Relaxed structures: Hf3Ti4N7

The amount of C in Hf3Ti4N7 was varied, by putting it in place of one N atom (site 1 of 4) in cells of 42 and 14 atoms. In each cell the atoms and the lattice relaxed.

Hf3Ti4N7 (R-3m), relaxed in HISS:
{"group": "R-3m", "cell": {"a": 3.078, "c": 52.323}, "sites": [["Hf", "3a", 0, 0, 0], ["Hf", "6c", 0, 0, 0.141], ["N", "3b", 0, 0, 0.5], ["N", "6c", 0, 0, 0.0706], ["N", "6c", 0, 0, 0.2173], ["N", "6c", 0, 0, 0.3583], ["Ti", "6c", 0, 0, 0.2848], ["Ti", "6c", 0, 0, 0.426]]}

Hf3Ti4N7 (R-3m), relaxed in HSE06:
{"group": "R-3m", "cell": {"a": 3.087, "c": 52.485}, "sites": [["Hf", "3a", 0, 0, 0], ["Hf", "6c", 0, 0, 0.141], ["N", "3b", 0, 0, 0.5], ["N", "6c", 0, 0, 0.0706], ["N", "6c", 0, 0, 0.2174], ["N", "6c", 0, 0, 0.3584], ["Ti", "6c", 0, 0, 0.2849], ["Ti", "6c", 0, 0, 0.426]]}

C substituting for N (site 1 of 4) in Hf3Ti4N7 (R-3m), 4.76% C, relaxed in r2SCAN:
42
Lattice="-0.0007 5.376 0.0018 4.6547 2.6874 0.0036 -1.5617 -0.9016 -17.5828" pbc="T T T"
N 1.542 0.892 -16.26
N -0.009 3.578 -16.26
N 3.092 3.577 -16.259
Ti -0.017 -0.001 -15.014
Ti 1.55 2.687 -14.984
Ti 3.094 5.362 -15.01
N -0.009 1.787 -13.849
N 1.544 4.477 -13.847
N 3.096 7.163 -13.845
Ti -0.011 3.583 -12.695
Ti 3.101 3.583 -12.671
Ti 1.545 6.263 -12.693
N 1.544 2.684 -11.434
N -0.005 5.372 -11.435
N 3.097 5.374 -11.433
Hf -0.003 1.79 -10.136
Hf 1.542 4.48 -10.134
Hf 3.098 7.159 -10.132
N 1.547 0.892 -8.798
N -0.006 3.581 -8.798
N 3.098 3.581 -8.791
Hf 1.541 2.682 -7.449
Hf 0.001 5.37 -7.446
Hf 3.099 5.38 -7.444
N 0.001 1.792 -6.143
N 1.541 4.481 -6.141
N 3.098 7.159 -6.139
Ti 3.098 3.581 -4.957
Ti 1.548 0.895 -4.882
Ti -0.004 3.581 -4.882
N -0.004 -0.001 -3.741
N 1.551 2.688 -3.739
N 3.1 5.373 -3.737
Ti -0.044 1.767 -2.557
Ti 3.101 1.841 -2.549
Ti 1.593 4.453 -2.549
N 1.551 0.896 -1.301
N -0.001 3.584 -1.301
C 3.102 3.583 -1.314
Hf 1.563 2.695 -0.002
Hf 4.642 2.696 -0.002
Hf 3.104 5.36 -0.002

C substituting for N (site 1 of 4) in Hf3Ti4N7 (R-3m), 4.76% C, relaxed in PBEsol:
42
Lattice="-0.0004 5.3384 0.0019 4.6225 2.6688 0.0039 -1.5518 -0.8959 -17.481" pbc="T T T"
N 1.531 0.886 -16.154
N -0.008 3.552 -16.154
N 3.069 3.551 -16.153
Ti -0.014 -0.003 -14.933
Ti 1.535 2.666 -14.909
Ti 3.072 5.328 -14.929
N -0.01 1.774 -13.771
N 1.532 4.445 -13.768
N 3.074 7.112 -13.766
Ti -0.01 3.556 -12.615
Ti 3.078 3.557 -12.601
Ti 1.533 6.22 -12.613
N 1.533 2.665 -11.386
N -0.006 5.334 -11.386
N 3.075 5.335 -11.384
Hf -0.005 1.777 -10.08
Hf 1.532 4.447 -10.078
Hf 3.076 7.112 -10.076
N 1.535 0.886 -8.745
N -0.006 3.556 -8.745
N 3.077 3.556 -8.739
Hf 1.533 2.664 -7.403
Hf -0.002 5.334 -7.4
Hf 3.077 5.339 -7.398
N -0.001 1.779 -6.091
N 1.532 4.448 -6.09
N 3.077 7.111 -6.088
Ti 1.537 0.888 -4.863
Ti -0.003 3.556 -4.863
Ti 3.076 3.555 -4.908
N -0.004 -0.001 -3.716
N 1.54 2.669 -3.714
N 3.079 5.335 -3.712
Ti -0.031 1.762 -2.539
Ti 3.079 1.814 -2.532
Ti 1.569 4.429 -2.532
N 1.54 0.889 -1.307
N -0.001 3.559 -1.307
C 3.081 3.558 -1.317
Hf 1.549 2.674 0.001
Hf 4.614 2.675 0.002
Hf 3.083 5.328 0.002

C substituting for N (site 1 of 4) in Hf3Ti4N7 (R-3m), 4.76% C, relaxed in HSE06:
42
Lattice="-0.0011 5.3553 0.0023 4.6363 2.6767 0.0045 -1.5582 -0.8996 -17.5208" pbc="T T T"
N 1.534 0.885 -16.188
N -0.013 3.564 -16.188
N 3.078 3.562 -16.19
Ti -0.032 0.006 -14.958
Ti 3.079 5.324 -14.954
Ti 1.552 2.682 -14.914
N -0.012 1.778 -13.804
N 3.083 1.78 -13.8
N 1.536 4.458 -13.8
Ti -0.017 3.571 -12.671
Ti 1.537 6.233 -12.669
Ti 3.094 3.572 -12.609
N 1.537 2.673 -11.409
N -0.006 5.35 -11.41
N 3.083 5.353 -11.408
Hf 0 1.785 -10.104
Hf 1.527 4.466 -10.103
Hf 3.085 7.123 -10.1
N 1.539 0.888 -8.775
N -0.007 3.567 -8.775
N 3.085 3.566 -8.763
Hf 1.528 2.667 -7.42
Hf 0.007 5.344 -7.414
Hf 3.084 5.367 -7.412
N 0.001 1.786 -6.099
N 1.531 4.463 -6.097
N 3.084 7.128 -6.095
Ti 3.078 3.563 -4.983
Ti -0.004 3.571 -4.846
Ti 1.544 6.244 -4.843
N -0.008 0 -3.725
N 1.547 2.679 -3.721
N 3.086 5.348 -3.72
Ti -0.062 1.749 -2.551
Ti 3.087 1.853 -2.535
Ti 1.602 4.425 -2.535
N -0.002 3.571 -1.306
C 3.09 3.569 -1.311
N 1.545 6.246 -1.304
Hf 1.56 2.686 -0.003
Hf 4.62 2.69 -0.001
Hf 3.094 5.334 -0.001

C substituting for N (site 1 of 4) in Hf3Ti4N7 (R-3m), 14.3% C, relaxed in r2SCAN:
14
Lattice="1.5548 2.693 0 -1.5548 2.693 0 0 -1.7953 17.6176" pbc="T T T"
N 0 1.795 1.362
Ti 0 3.591 2.6
N 0 0 3.754
Ti 0 1.795 4.918
N 0 3.591 6.168
Hf 0 0 7.459
N 0 1.795 8.797
Hf 0 3.591 10.145
N 0 0 11.447
Ti 0 1.795 12.677
N 0 3.591 13.83
Ti 0 0 15.072
C 0 1.795 16.289
Hf 0 -1.795 17.613

C substituting for N (site 1 of 4) in Hf3Ti4N7 (R-3m), 14.3% C, relaxed in PBEsol:
14
Lattice="1.5442 2.6746 0 -1.5442 2.6746 0 0 -1.783 17.5137" pbc="T T T"
Hf 0 0 -0.001
N 0 1.783 1.361
Ti 0 3.566 2.579
N 0 0 3.73
Ti 0 1.783 4.891
N 0 3.566 6.113
Hf 0 0 7.413
N 0 1.783 8.746
Hf 0 3.566 10.088
N 0 0 11.395
Ti 0 1.783 12.602
N 0 3.566 13.756
Ti 0 0 14.98
C 0 1.783 16.186

C substituting for N (site 1 of 4) in Hf3Ti4N7 (R-3m), 14.3% C, relaxed in HISS:
14
Lattice="1.5439 2.674 0 -1.5439 2.674 0 0 -1.7827 17.505" pbc="T T T"
N 0 1.783 1.366
Ti 0 3.565 2.594
N 0 0 3.723
Ti 0 1.783 4.877
N 0 3.565 6.112
Hf 0 0 7.403
N 0 1.783 8.735
Hf 0 3.565 10.084
N 0 0 11.397
Ti 0 1.783 12.591
N 0 3.565 13.746
Ti 0 0 14.982
C 0 1.783 16.174
Hf 0 -1.783 17.503

C substituting for N (site 1 of 4) in Hf3Ti4N7 (R-3m), 14.3% C, relaxed in HSE06:
14
Lattice="1.5488 2.6826 0 -1.5488 2.6826 0 0 -1.7884 17.5486" pbc="T T T"
N 0 1.788 1.368
Ti 0 3.577 2.599
N 0 0 3.735
Ti 0 1.788 4.889
N 0 3.577 6.127
Hf 0 0 7.424
N 0 1.788 8.759
Hf 0 3.577 10.11
N 0 0 11.423
Ti 0 1.788 12.626
N 0 3.577 13.78
Ti 0 0 15.014
C 0 1.788 16.216
Hf 0 -1.788 17.546
